Relaxed structures: Co4GaAl3

One point defect at a time was put into Co4GaAl3: Al vacancy (site 1 of 2); Co vacancy (next to 4 Al and 4 Ga). The perfect cell has 32 atoms. Its lattice was held, and the atoms relaxed.

Co4GaAl3 (Pmmm), relaxed in optPBE-vdW (VASP):
{"group": "Pmmm", "cell": {"a": 2.867, "b": 4.044, "c": 8.095}, "sites": [["Al", "1h", 0.5, 0.5, 0.5], ["Al", "2s", 0.5, 0, 0.2521], ["Co", "1a", 0, 0, 0], ["Co", "1c", 0, 0, 0.5], ["Co", "2r", 0, 0.5, 0.2508], ["Ga", "1f", 0.5, 0.5, 0]]}

A neutral Al vacancy (site 1 of 2) in Co4GaAl3 (Pmmm), 32-atom cell, relaxed in r2SCAN (our DFT code):
{"group": "Fmmm", "cell": {"a": 7.993, "b": 11.329, "c": 15.992}, "sites": [["Al", "4a", 0, 0, 0], ["Al", "8h", 0, 0.2491, 0.5], ["Al", "16j", 0.25, 0.25, 0.1233], ["Al", "16n", 0.2457, 0, 0.378], ["Co", "16k", 0.25, 0.1248, 0.25], ["Co", "16m", 0, 0.1239, 0.1256], ["Co", "16m", 0, 0.1255, 0.3755], ["Co", "16o", 0.249, 0.1245, 0.5], ["Ga", "8c", 0, 0.25, 0.25], ["Ga", "8i", 0, 0, 0.2509]]}

A neutral Al vacancy (site 1 of 2) in Co4GaAl3 (Pmmm), 32-atom cell, relaxed in PBEsol (our DFT code):
{"group": "Fmmm", "cell": {"a": 7.987, "b": 11.323, "c": 15.983}, "sites": [["Al", "4a", 0, 0, 0], ["Al", "8h", 0, 0.2496, 0.5], ["Al", "16j", 0.25, 0.25, 0.1234], ["Al", "16n", 0.2457, 0, 0.3779], ["Co", "16k", 0.25, 0.1247, 0.25], ["Co", "16m", 0, 0.1238, 0.1259], ["Co", "16m", 0, 0.1254, 0.3757], ["Co", "16o", 0.248, 0.1242, 0.5], ["Ga", "8c", 0, 0.25, 0.25], ["Ga", "8i", 0, 0, 0.251]]}

A neutral Al vacancy (site 1 of 2) in Co4GaAl3 (Pmmm), 32-atom cell, relaxed in optPBE-vdW (VASP):
{"group": "Fmmm", "cell": {"a": 8.088, "b": 11.466, "c": 16.19}, "sites": [["Al", "4a", 0, 0, 0], ["Al", "8h", 0, 0.2487, 0.5], ["Al", "16j", 0.25, 0.25, 0.1233], ["Al", "16n", 0.2452, 0, 0.3784], ["Co", "16k", 0.25, 0.1247, 0.25], ["Co", "16m", 0, 0.1238, 0.1254], ["Co", "16m", 0, 0.1255, 0.3757], ["Co", "16o", 0.249, 0.1246, 0.5], ["Ga", "8c", 0, 0.25, 0.25], ["Ga", "8i", 0, 0, 0.2507]]}

A neutral Co vacancy (next to 4 Al and 4 Ga) in Co4GaAl3 (Pmmm), 32-atom cell, relaxed in r2SCAN (our DFT code):
{"group": "Fmmm", "cell": {"a": 7.993, "b": 11.329, "c": 15.992}, "sites": [["Al", "16k", 0.25, 0.1253, 0.25], ["Al", "16m", 0, 0.1226, 0.1219], ["Al", "16m", 0, 0.1244, 0.3736], ["Co", "4b", 0, 0, 0.5], ["Co", "8c", 0, 0.25, 0.25], ["Co", "8h", 0, 0.2443, 0.5], ["Co", "8i", 0, 0, 0.2467], ["Co", "16j", 0.25, 0.25, 0.1238], ["Co", "16n", 0.2456, 0, 0.3729], ["Ga", "16o", 0.2407, 0.1201, 0]]}

A neutral Co vacancy (next to 4 Al and 4 Ga) in Co4GaAl3 (Pmmm), 32-atom cell, relaxed in PBEsol (our DFT code):
{"group": "Fmmm", "cell": {"a": 7.987, "b": 11.323, "c": 15.983}, "sites": [["Al", "16k", 0.25, 0.1255, 0.25], ["Al", "16m", 0, 0.1227, 0.1218], ["Al", "16m", 0, 0.1246, 0.3736], ["Co", "4b", 0, 0, 0.5], ["Co", "8c", 0, 0.25, 0.25], ["Co", "8h", 0, 0.2444, 0.5], ["Co", "8i", 0, 0, 0.2467], ["Co", "16j", 0.25, 0.25, 0.1234], ["Co", "16n", 0.2458, 0, 0.3731], ["Ga", "16o", 0.2411, 0.1203, 0]]}

A neutral Co vacancy (next to 4 Al and 4 Ga) in Co4GaAl3 (Pmmm), 32-atom cell, relaxed in optPBE-vdW (VASP):
{"group": "Fmmm", "cell": {"a": 8.088, "b": 11.466, "c": 16.19}, "sites": [["Al", "16k", 0.25, 0.1254, 0.25], ["Al", "16m", 0, 0.1227, 0.1222], ["Al", "16m", 0, 0.1244, 0.3735], ["Co", "4b", 0, 0, 0.5], ["Co", "8c", 0, 0.25, 0.25], ["Co", "8h", 0, 0.2447, 0.5], ["Co", "8i", 0, 0, 0.2467], ["Co", "16j", 0.25, 0.25, 0.124], ["Co", "16n", 0.2462, 0, 0.3729], ["Ga", "16o", 0.2404, 0.1202, 0]]}
